Crystal record: Sc4In3GaO12 (P-1)

This crystal was derived from YGaO3 (Pnma) by replacing 75% of the Ga by Al in an ordered pattern, then replacing Y by Sc, then replacing Al by In.

Method
r2SCAN: meta-GGA DFT (our DFT code), gave the structure
HSE06: hybrid DFT (VASP), at the r2SCAN geometry
PBEsol: plane-wave DFT (our DFT code), relaxed for itself

Computing times, on virtual CPUs of a shared AMD EPYC server
Method | k-points | One run
r2SCAN (our DFT code) | 4×3×4 | 76 s on 1 CPU
PBEsol (our DFT code) | 4×3×4 | 51 s on 1 CPU
r2SCAN (our DFT code, second run) | 4×3×4 | 55 s on 1 CPU
TM (VASP) | 4×3×4 | not given
DD-RSH-CAM (our DFT code) | 2×2×2 | 70 s on 1 CPU
HSE06 (VASP) | 3×2×3 | not given
One run is the wall time to compute the 20-atom cell from scratch, at fixed geometry with those k-points, plus any analysis of its bands, orbitals and charges, which differs between methods. One run of DD-RSH-CAM (our DFT code) leaves out the run for its permittivity. Semilocal runs correct the energies, forces and stresses of HSE06 (VASP) for a coarse k-mesh, and a single run's time leaves them out.

A machine-learned potential finds that this structure, once disturbed, distorts and gains at least 37 meV per atom. The HSE06 k-mesh is coarse, which can put its gap about 0.05 eV off.

Structure
The crystal is triclinic (P-1). Its primitive cell in fractional coordinates:
a, b, c = 5.478, 8.076, 5.18 Å; α, β, γ = 89.47°, 90.21°, 91.2°
O 0.4116 0.2512 0.6581
O 0.5884 0.7488 0.3419
O 0.0867 0.7393 0.162
O 0.9133 0.2607 0.838
O 0.1793 0.5718 0.7001
O 0.8207 0.4282 0.2999
O 0.3011 0.4277 0.1687
O 0.6989 0.5723 0.8313
O 0.6851 0.9024 0.8194
O 0.3149 0.0976 0.1806
O 0.814 0.098 0.3159
O 0.186 0.902 0.6841
In 0 0 0
In 0.5 0 0.5
In 0.5 0.5 0.5
Ga 0 0.5 0
Sc 0.0571 0.263 0.4728
Sc 0.9429 0.737 0.5272
Sc 0.4383 0.7349 0.9788
Sc 0.5617 0.2651 0.0212

Properties
Property | r2SCAN | HSE06 | PBEsol
Band gap (eV) | 3.77 | 4.69 | 3.08
Formation energy (eV/atom) | −2.763 | n/a | −2.554
Volume per atom (Å³) | 11.45 | n/a | 11.40
Bulk modulus (GPa) | n/a | n/a | 165

In r2SCAN the gap is direct; the valence edge is mainly O p.

Stability
At 0 K, r2SCAN finds it unstable, with imaginary vibration at the zone centre (down to 99i cm⁻¹).